Relaxed structures: Zr3SSe5

In Zr3SSe5, a fraction x of the Zr atoms was replaced by Hf. Every composition used one cell of 9 atoms with 3 of these sites, and the atoms and the lattice relaxed.

Zr3SSe5 (P31m), relaxed in rVV10 (our DFT code):
{"group": "P31m", "cell": {"a": 6.583, "c": 6.142}, "sites": [["S", "1a", 0, 0, 0.2337], ["Se", "2b", "1/3", "2/3", 0.2642], ["Se", "3c", 0, 0.6644, 0.7413], ["Zr", "3c", 0, 0.3296, 0.0047]]}

Zr3SSe5 (P31m), relaxed in rev-vdW-DF2 (CP2K):
{"group": "P31m", "cell": {"a": 6.499, "c": 6.148}, "sites": [["S", "1a", 0, 0, 0.2332], ["Se", "2b", "1/3", "2/3", 0.2636], ["Se", "3c", 0, 0.6648, 0.7419], ["Zr", "3c", 0, 0.3296, 0.0046]]}

HfZr2SSe5 (Cm), relaxed in HSE06+D3 (VASP):
{"group": "Cm", "cell": {"a": 6.475, "b": 11.221, "c": 6.286, "beta": 90.08}, "sites": [["Hf", "2a", 0.3295, 0, 0.0035], ["S", "2a", 0.0037, 0, 0.224], ["Se", "2a", 0.1619, 0.5, 0.7529], ["Se", "4b", 0.1688, 0.1667, 0.7526], ["Se", "4b", 0.4988, 0.1652, 0.2529], ["Zr", "4b", 0.3349, 0.335, 0.0043]]}

HfZr2SSe5 (Cm), relaxed in rVV10 (our DFT code):
{"group": "Cm", "cell": {"a": 6.566, "b": 11.376, "c": 6.151, "beta": 90.08}, "sites": [["Hf", "2a", 0.329, 0, 0.004], ["S", "2a", 0.0035, 0, 0.2328], ["Se", "2a", 0.1625, 0.5, 0.7425], ["Se", "4b", 0.1686, 0.1668, 0.742], ["Se", "4b", 0.4991, 0.1654, 0.2633], ["Zr", "4b", 0.3348, 0.3351, 0.0049]]}

HfZr2SSe5 (Cm), relaxed in rev-vdW-DF2 (CP2K):
{"group": "Cm", "cell": {"a": 6.476, "b": 11.221, "c": 6.14, "beta": 90.05}, "sites": [["Hf", "2a", 0.1704, 0.5, 0.9961], ["S", "2a", 0.4961, 0.5, 0.7673], ["Se", "2a", 0.3378, 0, 0.2574], ["Se", "4b", 0.0016, 0.3349, 0.7367], ["Se", "4b", 0.3313, 0.3337, 0.2578], ["Zr", "4b", 0.165, 0.1649, 0.9951]]}

Hf2ZrSSe5 (Cm), relaxed in HSE06+D3 (VASP):
{"group": "Cm", "cell": {"a": 6.456, "b": 11.176, "c": 6.295, "beta": 90.06}, "sites": [["Hf", "4b", 0.3352, 0.3351, 0.9963], ["S", "2a", 0.4963, 0.5, 0.7768], ["Se", "2a", 0.1668, 0.5, 0.2467], ["Se", "4b", 0.0013, 0.3318, 0.7479], ["Se", "4b", 0.1667, 0.1689, 0.2463], ["Zr", "2a", 0.3303, 0, 0.9954]]}

Hf2ZrSSe5 (Cm), relaxed in rVV10 (our DFT code):
{"group": "Cm", "cell": {"a": 6.552, "b": 11.343, "c": 6.159, "beta": 90.08}, "sites": [["Hf", "4b", 0.3355, 0.3353, 0.9958], ["S", "2a", 0.4965, 0.5, 0.768], ["Se", "2a", 0.1665, 0.5, 0.2573], ["Se", "4b", 0.0009, 0.3321, 0.7374], ["Se", "4b", 0.1669, 0.1687, 0.2568], ["Zr", "2a", 0.3303, 0, 0.9948]]}

Hf3SSe5 (P31m), relaxed in HSE06+D3 (VASP):
{"group": "P31m", "cell": {"a": 6.432, "c": 6.303}, "sites": [["Hf", "3c", 0, 0.3299, 0.0039], ["S", "1a", 0, 0, 0.2225], ["Se", "2b", "1/3", "2/3", 0.2514], ["Se", "3c", 0, 0.6645, 0.7543]]}

Hf3SSe5 (P31m), relaxed in rVV10 (our DFT code):
{"group": "P31m", "cell": {"a": 6.534, "c": 6.167}, "sites": [["Hf", "3c", 0, 0.3297, 0.0044], ["S", "1a", 0, 0, 0.2313], ["Se", "2b", "1/3", "2/3", 0.2618], ["Se", "3c", 0, 0.6646, 0.7439]]}

Hf3SSe5 (P31m), relaxed in r2SCAN+D3(BJ) (our DFT code):
{"group": "P31m", "cell": {"a": 6.461, "c": 6.176}, "sites": [["Hf", "3c", 0, 0.3299, 0.004], ["S", "1a", 0, 0, 0.2278], ["Se", "2b", "1/3", "2/3", 0.2563], ["Se", "3c", 0, 0.6647, 0.7492]]}
